Relaxed structures: TaMoS3Se

In TaMoS3Se, one S atom in 12 (site 3 of 3) was replaced by P or As. All runs used one cell of 24 atoms, in which the atoms and the lattice relaxed.

P substituting for S (site 3 of 3) in TaMoS3Se (P3m1), 1 in 12, relaxed in PBE+D3(BJ):
{"group": "P3m1", "cell": {"a": 6.526, "c": 12.092}, "sites": [["Mo", "1a", 0, 0, 0.243], ["Mo", "3d", 0.5, 0, 0.2417], ["P", "1a", 0, 0, 0.8865], ["S", "1a", 0, 0, 0.62], ["S", "1c", "2/3", "1/3", 0.1174], ["S", "3d", 0.1656, 0.3312, 0.1174], ["S", "3d", 0.5001, 0.0002, 0.6219], ["S", "3d", 0.5003, 0.0007, 0.8828], ["Se", "1c", "2/3", "1/3", 0.3818], ["Se", "3d", 0.1671, 0.3342, 0.3822], ["Ta", "1c", "2/3", "1/3", 0.7518], ["Ta", "3d", 0.1646, 0.3292, 0.7539]]}

As substituting for S (site 3 of 3) in TaMoS3Se (P3m1), 1 in 12, relaxed in PBE+D3(BJ):
{"group": "P3m1", "cell": {"a": 6.519, "c": 12.171}, "sites": [["As", "1a", 0, 0, 0.9016], ["Mo", "1a", 0, 0, 0.2438], ["Mo", "3d", 0.5001, 0.0002, 0.2425], ["S", "1a", 0, 0, 0.619], ["S", "1c", "2/3", "1/3", 0.1187], ["S", "3d", 0.0008, 0.5004, 0.8795], ["S", "3d", 0.0017, 0.5009, 0.6209], ["S", "3d", 0.1657, 0.3315, 0.1191], ["Se", "1c", "2/3", "1/3", 0.3819], ["Se", "3d", 0.167, 0.334, 0.3822], ["Ta", "1c", "2/3", "1/3", 0.7509], ["Ta", "3d", 0.1638, 0.3276, 0.7504]]}
